Crystal record: Ga6S6TeSe2 (C2/m)

Ga6S6TeSe2 was built from Ga2S2Te (R3m; itself made from Sb2SeTe2 by substitution) by replacing 66.7% of the Te by Se in an ordered pattern.

The geometry is from rev-vdW-DF2 (VASP, 450 eV cutoff) under symmetry constraints. Single-point runs followed with the hybrid HSE06+D3(BJ) (VASP) and r2SCAN+D3(BJ) (GPAW).

Computing times, on virtual CPUs of a shared Intel Xeon server
Method | k-points | One run
rev-vdW-DF2 (VASP) | 6×6×3 | not given
r2SCAN+D3(BJ) (GPAW) | 6×6×3 | 2.9 min on 6 CPUs
rMS-RPBEl (VASP) | 6×6×3 | not given
HSE06+D3(BJ) (VASP) | 6×6×4 | not given
One run is the wall time to compute the 15-atom cell from scratch, at fixed geometry with those k-points, plus any analysis of its bands, orbitals and charges, which differs between methods. HSE06+D3(BJ) (VASP) takes its exact exchange from every second k-point along each axis.

A machine-learned potential finds that this structure, once disturbed, distorts and gains at least 17 meV per atom. The formation energy's elemental references include the S8 molecule. HSE06+D3(BJ) tends to make a metal's bands too wide and its moments too large, so a GGA is often nearer to measurement. The density of states is a broadened average over interpolated bands, and can be 20% or more from the value at the Fermi level itself.

Monoclinic, C2/m (No. 12), with a = 6.288 Å, b = 10.881 Å, c = 9.224 Å, β = 103.0°
S 4i (0.220, 0, 0.162), 8j (0.221, 0.3337, 0.162)
Ga 8j (0.098, 0.1698, 0.287), 4i (0.589, 0, 0.287)
Se 4h (0, 0.3335, 1/2)
Te 2c (0, 0, 1/2)

Property | Method and value
Formation energy (eV/atom) | rev-vdW-DF2 gives −0.522
Volume per atom (Å³) | rev-vdW-DF2 gives 20.50
Density of states within 0.4 eV of E_F (states/eV per atom) | rev-vdW-DF2 gives 0.23, HSE06+D3(BJ) gives 0.14, r2SCAN+D3(BJ) gives 0.19

It has no band gap in rev-vdW-DF2. It has none in HSE06+D3(BJ) either.